Relaxed structures: HfWSi

In HfWSi, every W atom was replaced by Mo or Ta. Each began in the structure of HfWSi, and the atoms and the lattice relaxed within its symmetry.

HfWSi (Ima2), relaxed in PBE (Quantum ESPRESSO):
{"group": "Ima2", "cell": {"a": 5.1, "b": 6.281, "c": 6.169}, "sites": [["Hf", "4b", 0.25, 0.1543, 0.905], ["Si", "4a", 0, 0, 0.2591], ["W", "4b", 0.25, 0.6776, 0.0859]]}

HfTaSi (Ima2), relaxed in PBE (Quantum ESPRESSO):
{"group": "Ima2", "cell": {"a": 5.155, "b": 6.366, "c": 6.348}, "sites": [["Hf", "4b", 0.25, 0.1573, 0.9077], ["Si", "4a", 0, 0, 0.2534], ["Ta", "4b", 0.25, 0.663, 0.0888]]}

HfTaSi (Ima2), held on the lattice of HfWSi, relaxed in PBEsol (VASP):
{"group": "Ima2", "cell": {"a": 5.053, "b": 6.218, "c": 6.111}, "sites": [["Hf", "4b", 0.25, 0.157, 0.9062], ["Si", "4a", 0, 0, 0.2535], ["Ta", "4b", 0.25, 0.6634, 0.0902]]}
